Computed properties of RbKCd2Cl4Br2 (I4/mmm)

This crystal was built from CsCdCl2Br (P4/mmm) by replacing Cs by K, then replacing 50% of the K by Rb in an ordered pattern.

HSE06: hybrid DFT (our DFT code), gave the structure
r2SCAN: meta-GGA DFT (our DFT code), relaxed for itself
PET-MAD-S 1.6: machine-learned potential, relaxed for itself

Computing times, on virtual CPUs of a shared AMD EPYC server
Method | k-points | One run
HSE06 (our DFT code) | 4×4×4 | 75 s on 2 CPUs
HSE06 (VASP) | 2×2×2 | not given
r2SCAN (our DFT code) | 4×4×4 | 34 s on 1 CPU
HLE17 (VASP) | 4×4×4 | not given
MS2 (GPAW) | 4×4×4 | not given
DD-PBE0 (VASP) | 2×2×2 | not given
PET-MAD-S 1.6 | n/a | under 1 s on 1 CPU
One run is the wall time to compute the 10-atom cell from scratch, at fixed geometry with those k-points, plus any analysis of its bands, orbitals and charges, which differs between methods. One run of DD-PBE0 (VASP) leaves out the run for its permittivity. Semilocal runs correct the energies, forces and stresses of HSE06 (VASP) for a coarse k-mesh, and a single run's time leaves them out.

A machine-learned potential finds that this structure, once disturbed, distorts and gains at least 23 meV per atom. The formation energy's elemental references include the Br2 molecule.

data_RbKCd2Cl4Br2
_symmetry_space_group_name_H-M 'I4/mmm'
_symmetry_Int_Tables_number 139
_cell_length_a 7.386
_cell_length_b 7.386
_cell_length_c 11.083
_cell_angle_alpha 90
_cell_angle_beta 90
_cell_angle_gamma 90
loop_
_atom_site_label
_atom_site_fract_x
_atom_site_fract_y
_atom_site_fract_z
Cl1 0.25 0.25 0.25
Br1 0 0.5 0
Cd1 0 0.5 0.25
Rb1 0 0 0
K1 0 0 0.5

Property | Method and value
Band gap (eV) | HSE06 gives 2.64, r2SCAN gives 2.11
Formation energy (eV/atom) | HSE06 gives −1.506, r2SCAN gives −1.653, PET-MAD-S 1.6 gives −1.654
Volume per atom (Å³) | HSE06 gives 30.23, r2SCAN gives 29.80, PET-MAD-S 1.6 gives 29.76
Bulk modulus (GPa) | PET-MAD-S 1.6 gives 33

In HSE06 the gap is direct in this ordered cell; the valence edge is mainly Br p and Cl p; the conduction edge is mainly Cd s. The hybrid DD-PBE0 in the program VASP disagrees on the band gap, giving 3.92 eV. Local-orbital LDA in the program CP2K disagrees on the band gap, giving 1.11 eV.

At 0 K, HSE06 finds it unstable, with imaginary vibration at the zone centre (down to 61i cm⁻¹).